Cubic TiV2Ru from first principles

TiV2Ru was derived from TiV2Ir (F-43m) by replacing Ir by Ru.

r2SCAN: meta-GGA DFT (our DFT code), gave the structure
PBEsol: plane-wave DFT (our DFT code), relaxed for itself

Computing times, on virtual CPUs of a shared AMD EPYC server
Method | k-points | One run
r2SCAN (our DFT code) | 12×12×12 | 33 s on 1 CPU
PBEsol (our DFT code) | 12×12×12 | 24 s on 1 CPU
rSCAN (GPAW) | 12×12×12 | not given
MS1 (VASP) | 12×12×12 | not given
HSE06 (our DFT code) | 10×10×10 | 33 s on 6 CPUs
RPA@r2SCAN (VASP) | n/a | not given
One run is the wall time to compute the 4-atom cell from scratch, at fixed geometry with those k-points, plus any analysis of its bands, orbitals and charges, which differs between methods. The RPA's time for a cell covers about twenty starts of its program, on the primitive cell and several k-meshes, which count as one run.

The plasma energy is the unscreened one, from the bands' slopes on the Fermi surface, which was sampled on a fine grid of its own, and not on the k-mesh. It is not the plasmon's energy, which is shifted by transitions between bands. Among metals that have been measured, Drude fits to optical data mostly come within 10% of such values for simple and noble metals. They are up to about 40% lower for transition metals and their compounds, and lower still for strongly correlated ones. The resistivity is only the part that phonons cause in a perfect, ordered crystal, by the Boltzmann equation with harmonic phonons and no thermal expansion. In tests, half of 74 compounds measured 1.1 to 2 times r2SCAN's value, or 1.2 to 2.1 times PBEsol's, in part from their defects. A quarter measured more, carbides often several times as much, and a few about a third less than was computed.

Formation energy (eV/atom): r2SCAN gives −0.313, PBEsol gives −0.289
Volume per atom (Å³): r2SCAN gives 13.81, PBEsol gives 13.52
Resistivity from phonons at 300 K (mean over directions), in μΩ cm: r2SCAN gives 15.2, PBEsol gives 12.8
Drude plasma energy (mean over directions), in eV: r2SCAN gives 6.29, PBEsol gives 6.48

It has no band gap in r2SCAN, and the states at the Fermi level are mainly V d. It has none in HSE06 either.

At 0 K, r2SCAN finds no imaginary vibration in a supercell of 256 atoms, though the machine-learned potential SevenNet-0 finds it unstable against strain. The RPA's numerical error is about 5 meV per atom in a crystal with a clear gap and 15 in one without, or at times three times that, so it doesn't resolve smaller differences. In RPA@r2SCAN (VASP), at the r2SCAN geometry, this crystal's formation energy from the elements is −0.282 eV/atom.

The crystal is cubic (F-43m). Its primitive cell in POSCAR format:
TiV2Ru
1.0
0 3.0228 3.0228
3.0228 0 3.0228
3.0228 3.0228 0
Ti V Ru
1 2 1
Direct
0 0 0
0.5 0.5 0.5
0.75 0.75 0.75
0.25 0.25 0.25